Relaxed structures: EuNiGe3

In EuNiGe3, every Ge atom was replaced by Si, Sn or Pb. Each began in the structure of EuNiGe3, and the atoms and the lattice relaxed within its symmetry.

EuNiGe3 (I4mm), spin-polarized, relaxed in PBEsol (VASP):
{"group": "I4mm", "cell": {"a": 4.288, "c": 9.711}, "sites": [["Eu", "2a", 0, 0, 0.9987], ["Ge", "2a", 0, 0, 0.42], ["Ge", "4b", 0, 0.5, 0.254], ["Ni", "2a", 0, 0, 0.6559]]}

EuNiSi3 (I4mm), spin-polarized, relaxed in PBEsol (VASP):
{"group": "I4mm", "cell": {"a": 4.092, "c": 9.457}, "sites": [["Eu", "2a", 0, 0, 0.0012], ["Ni", "2a", 0, 0, 0.6526], ["Si", "2a", 0, 0, 0.4147], ["Si", "4b", 0, 0.5, 0.2571]]}

EuNiSi3 (I4mm), held on the lattice of EuNiGe3, spin-polarized, relaxed in PBEsol (VASP):
{"group": "I4mm", "cell": {"a": 4.288, "c": 9.711}, "sites": [["Eu", "2a", 0, 0, 0.9999], ["Ni", "2a", 0, 0, 0.6559], ["Si", "2a", 0, 0, 0.4137], ["Si", "4b", 0, 0.5, 0.2566]]}
